Computed properties of Ti3Fe4 (I4/mmm)

This crystal was derived from Mn3Fe4 (I4/mmm) by replacing Mn by Ti.

PBEsol: plane-wave DFT (VASP), gave the structure
MACE-MPA-0: machine-learned potential, relaxed for itself

Computing times, on virtual CPUs of a shared Intel Xeon server
Method | k-points | One run
PBEsol (VASP) | 13×13×13 | 2.5 min on 16 CPUs
MACE-MPA-0 | n/a | under 1 s on 1 CPU
One run is the wall time to compute the 7-atom cell from scratch, at fixed geometry with those k-points, plus any analysis of its bands, orbitals and charges, which differs between methods.

Bulk Ti3Fe4 was computed with parallel spins. At its relaxed geometry under PBEsol, one antiparallel start ends about 200 meV per magnetic atom higher, and no other order was tried.

The crystal is tetragonal (I4/mmm). Its primitive cell in POSCAR format:
Ti3Fe4
1.0
0 -2.9316 0
-2.9316 0 0
1.4658 -1.4658 -10.3825
Ti Fe
3 4
Direct
0 0 0
0.295 0.705 0.4101
0.705 0.295 0.5899
0.1361 0.8639 0.7278
0.8639 0.1361 0.2722
0.4294 0.5706 0.1413
0.5706 0.4294 0.8587

Property | Method and value
Formation energy (eV/atom) | MACE-MPA-0 gives −0.147
Volume per atom (Å³) | MACE-MPA-0 gives 13.61
Bulk modulus (GPa) | MACE-MPA-0 gives 139

At 0 K, MACE-MPA-0 finds no imaginary vibration in a supercell of 28 atoms.